Crystal record: MnCoPt6 (R-3m)

This crystal was derived from MnCoNi6 (R-3m; itself made from Ni3Fe by substitution) by replacing Ni by Pt.

We optimised the atoms and lattice with plane-wave PBEsol in VASP, keeping the symmetry. For comparison we relaxed it with the machine-learned potential MACE-MPA-0.

Computing times, on virtual CPUs of a shared server
Method | k-points | One run
PBEsol (VASP) | 10×10×10 | 3.2 min on 16 CPUs
MACE-MPA-0 | n/a | under 1 s on 1 CPU
One run is the wall time to compute the 8-atom cell from scratch, at fixed geometry with those k-points, plus any analysis of its bands, orbitals and charges, which differs between methods.

A machine-learned potential finds that this structure, once disturbed, distorts and gains at least 170 meV per atom. The density of states is a broadened average over interpolated bands, and can be 20% or more from the value at the Fermi level itself. The formation energy's elemental references include antiferromagnetic fcc Mn. The spins were started parallel, and another order may lie lower.

The crystal is trigonal (R-3m). Its primitive cell in extended XYZ format, in Å:
8
Lattice="2.1769 3.7705 0 -2.1769 3.7705 0 0 -2.5137 7.0923" pbc="T T T"
Mn 0 2.514 3.546
Co 0 0 0
Pt 0 0 2.619
Pt 0 2.514 0.869
Pt 0 5.027 1.788
Pt 0 2.514 6.224
Pt 0 5.027 4.473
Pt 0 0 5.305

Property | Method and value
Formation energy (eV/atom) | PBEsol gives 0.049, MACE-MPA-0 gives −0.009
Spin moment per atom (μB) | PBEsol gives 0.77
Volume per atom (Å³) | PBEsol gives 14.55, MACE-MPA-0 gives 15.36
Density of states at E_F (states/eV per atom) | PBEsol gives 1.31

It has no band gap in PBEsol, and the states at the Fermi level are mainly Pt d and Co d.

At 0 K, MACE-MPA-0 finds it unstable against strain. In PBEsol it is unstable against its elements.